Computed properties of SbBP2 (P3m1)

This crystal was modelled from AlBN2 (P3m1; itself made from BN by substitution) by replacing N by P, then replacing Al by Sb.

VASP relaxed the cell in PBE+D3(BJ), with PBE PAW potentials (B, P, Sb), a 520 eV cutoff, Gaussian smearing of 0.1 eV.

Computing times, on virtual CPUs of a shared server
Method | k-points | One run
PBE+D3(BJ) (VASP) | 11×11×2 | 4.1 min on 1 CPU
r2SCAN (VASP) | 11×11×2 | 9 min on 2 CPUs
One run is the wall time to compute the 12-atom cell from scratch, at fixed geometry with those k-points, plus any analysis of its bands, orbitals and charges, which differs between methods.

A machine-learned potential finds that this structure, once disturbed, distorts and gains at least 31 meV per atom. The density of states is a broadened average over interpolated bands, and can be 20% or more from the value at the Fermi level itself. The formation energy's elemental references include orthorhombic P.

Property | PBE+D3(BJ)
Formation energy (eV/atom) | 0.229
Volume per atom (Å³) | 16.60
Density of states within 0.4 eV of E_F (states/eV per atom) | 0.22

It has no band gap in PBE+D3(BJ).

In PBE+D3(BJ) it is unstable against its elements.

{"space_group": "P3m1 (No. 156)", "abc_angstrom": [3.404, 3.404, 19.853], "angles": [90, 90, 120], "sites": [["B", "1a", 0, 0, 0.221], ["B", "1a", 0, 0, 0.8962], ["B", "1a", 0, 0, 0.8073], ["P", "1c", 0.6667, 0.3333, 0.0218], ["P", "1b", 0.3333, 0.6667, 0.2485], ["P", "1c", 0.6667, 0.3333, 0.3539], ["P", "1b", 0.3333, 0.6667, 0.5639], ["P", "1c", 0.6667, 0.3333, 0.7779], ["P", "1b", 0.3333, 0.6667, 0.9285], ["Sb", "1a", 0, 0, 0.1021], ["Sb", "1a", 0, 0, 0.6455], ["Sb", "1a", 0, 0, 0.4334]]}